Computed properties of Mg2HfGeSe6 (R3)

This crystal was derived from MgGeO3 (R-3) by replacing 50% of the Ge by Sn in an ordered pattern, then replacing O by Se, then replacing Sn by Hf.

Structure relaxed by r2SCAN in our DFT code. Relaxed separately: the hybrid HSE06 (our DFT code), PBEsol (our DFT code) and the machine-learned potential PET-OMAD-S.

Computing times, on virtual CPUs of a shared Intel Xeon server
Method | k-points | One run
r2SCAN (our DFT code) | 6×6×6 | 3.3 min on 1 CPU
PBEsol (our DFT code) | 6×6×6 | 2.5 min on 1 CPU
LAK (VASP) | 6×6×6 | not given
rMS-RPBEl (VASP) | 6×6×6 | not given
HSE06 (our DFT code) | 6×6×6 | 4.4 min on 8 CPUs
HSE12s (our DFT code) | 6×6×6 | 3.8 min on 8 CPUs
PET-OMAD-S | n/a | under 1 s on 1 CPU
One run is the wall time to compute the 10-atom cell from scratch, at fixed geometry with those k-points, plus any analysis of its bands, orbitals and charges, which differs between methods.

The density of states is a broadened average over interpolated bands, and can be 20% or more from the value at the Fermi level itself.

The crystal is trigonal, R3 (No. 146, hexagonal axes), with a = 6.683 Å, c = 18.223 Å. Its sites are Se 9b (0.0213, 0.3226, 0.2519), 9b (0.6547, 0.0259, 0.0826); Mg 3a (0, 0, 0.1448), 3a (0, 0, 0.8519); Hf 3a (0, 0, 0.3433); Ge 3a (0, 0, 0.6565).

At 0 K, r2SCAN finds no imaginary vibration at the zone centre.

Property | r2SCAN | HSE06 | PBEsol | PET-OMAD-S
Band gap (eV) | 0.23 | 0.65 | 0.00 | n/a
Formation energy (eV/atom) | −1.001 | −0.963 | −0.852 | −0.856
Volume per atom (Å³) | 23.50 | 23.39 | 23.10 | 22.98
Bulk modulus (GPa) | n/a | n/a | 62 | 61
Density of states at E_F (states/eV per atom) | n/a | n/a | 0.13 | n/a
Shear modulus (GPa) | n/a | n/a | 21 | 23
Debye temperature from elasticity (K) | n/a | n/a | 226 | 237
Highest phonon at Γ (cm⁻¹) | 241 | n/a | 243 | 241

r2SCAN+SOC in our DFT code has no result, as its electronic state failed the program's own checks.